Relaxed structures from a DFT study of F on O's site in BeO (P63mc)

They can include metastable forms and reference structures, such as a clean host or a free molecule. Learned potentials proposed many of the starting structures, and made any amorphous part.

A periodic cell (Be52FO51, charge -2, atomic moments summing to 0.6 μB), relaxed in r2SCAN:
104
Lattice="6.7271 6.991 0 -2.6908 9.3213 0 4.0363 2.3303 8.741" pbc="T T T"
Be -0.013 6.233 0.007
Be 4.035 8.546 0.023
Be -1.358 8.58 0.036
Be 1.349 8.553 0.015
Be 0.002 10.872 0.014
Be 2.697 10.871 0.018
Be 5.374 10.909 0.036
Be 1.328 13.2 0.036
Be 4.028 13.226 0.033
F 6.262 8.935 1.08
O 1.333 3.929 1.585
O 2.681 6.217 1.649
O 5.356 6.223 1.636
O 0.095 10.813 1.605
O 5.271 10.986 1.625
O 4.014 3.874 1.666
O -0.015 6.238 1.652
O 1.352 8.531 1.662
O 4.02 8.542 1.673
O -1.329 8.554 1.651
O 2.689 10.879 1.655
O 4.009 13.262 1.667
Be 2.534 2.973 2.22
Be 1.32 5.43 2.159
Be 4.016 5.421 2.173
Be -0.012 7.785 2.191
Be 2.706 7.77 2.186
Be 1.37 10.085 2.181
Be 4.064 10.116 2.174
Be 2.671 12.442 2.177
Be 5.355 12.437 2.182
Be 4.04 14.841 2.199
Be 5.499 7.734 2.277
Be 7.052 9.784 2.284
Be 1.286 0.881 2.385
O 1.343 5.426 3.82
O 4.026 5.425 3.836
O 2.664 7.77 3.842
Be 6.777 8.465 3.827
O 1.374 10.091 3.847
O 4.032 10.101 3.849
O 2.689 12.43 3.841
O 2.7 3.091 3.883
O 0.007 7.735 3.854
O 5.269 7.732 3.922
O 6.699 10.148 3.877
O 5.368 12.443 3.851
O 4.034 14.763 3.86
O 5.517 16.983 4.002
Be 2.675 6.217 4.345
Be 1.322 3.865 4.372
Be 4.027 3.881 4.354
Be 5.375 6.22 4.386
Be 1.335 8.54 4.373
Be 4.011 8.551 4.396
Be 0.029 10.853 4.419
Be 2.701 10.873 4.362
Be 5.38 10.869 4.364
Be 4.032 13.212 4.364
Be 6.73 13.184 4.363
Be 5.4 15.493 4.431
O 4.032 3.894 6.016
O 2.667 6.236 5.987
O 5.398 6.219 6.011
O 9.441 8.536 6.049
O 1.333 8.553 6.033
O 4.011 8.566 6.047
O 2.689 10.882 6.023
O 5.367 10.883 6.035
O 8.059 10.888 6.011
O 4.032 13.203 6.023
O 6.726 13.204 6.025
O 6.735 8.547 6.13
O 5.384 15.495 6.073
Be 2.651 3.091 6.504
Be 4.033 5.498 6.478
Be 5.411 7.803 6.533
Be 8.043 7.772 6.549
Be 6.72 10.067 6.542
Be 2.695 12.43 6.532
Be 2.68 7.783 6.564
Be 1.347 10.105 6.577
Be 4.035 10.11 6.571
Be 5.384 12.423 6.556
Be 8.069 12.425 6.554
Be 4.03 14.756 6.573
Be 6.726 14.753 6.585
O 4.036 5.546 8.055
O 9.366 10.069 8.105
O 6.716 5.437 8.209
O 2.673 7.804 8.201
O 5.364 7.799 8.204
O 8.07 7.752 8.228
O 4.028 10.127 8.217
O 6.72 10.118 8.227
O 5.387 12.43 8.192
O 8.077 12.431 8.197
O 2.664 12.458 8.184
O 6.729 14.755 8.228
O 8.07 17.104 8.218
Be 3.976 3.958 8.413
Be 5.362 6.248 8.709
Be 6.719 8.554 8.729
Be 9.4 8.551 8.734
